Ag3TaSe4 (P-43m)

Ag3TaSe4 was derived from Cu3TaTe4 (P-43m) by replacing Te by Se, then replacing Cu by Ag.

PBEsol: plane-wave DFT (Quantum ESPRESSO), gave the structure
PET-OMat-S: machine-learned potential, relaxed for itself

Computing times, on virtual CPUs of a shared server
Method | k-points | One run
PBEsol (Quantum ESPRESSO) | 5×5×5 | 2.6 min on 2 CPUs
PET-OMat-S | n/a | under 1 s on 1 CPU
One run is the wall time to compute the 8-atom cell from scratch, at fixed geometry with those k-points, plus any analysis of its bands, orbitals and charges, which differs between methods.

The crystal is cubic (P-43m). Its primitive cell in POSCAR format:
Ag3TaSe4
1.0
6.1068 0 0
0 6.1068 0
0 0 6.1068
Ag Se Ta
3 4 1
Direct
0 0.5 0
0.5 0 0
0 0 0.5
0.2336 0.7664 0.7664
0.2336 0.2336 0.2336
0.7664 0.2336 0.7664
0.7664 0.7664 0.2336
0 0 0

Property | Method and value
Band gap (eV) | PBEsol gives 1.45
Formation energy (eV/atom) | PBEsol gives −0.374, PET-OMat-S gives −0.450
Volume per atom (Å³) | PBEsol gives 28.47, PET-OMat-S gives 30.89
Bulk modulus (GPa) | PET-OMat-S gives 20

In PBEsol the gap is indirect; the valence edge is mainly Se p and Ag d; the conduction edge is mainly Ag s and Se s.

At 0 K, PET-OMat-S finds no imaginary vibration in a supercell of 64 atoms.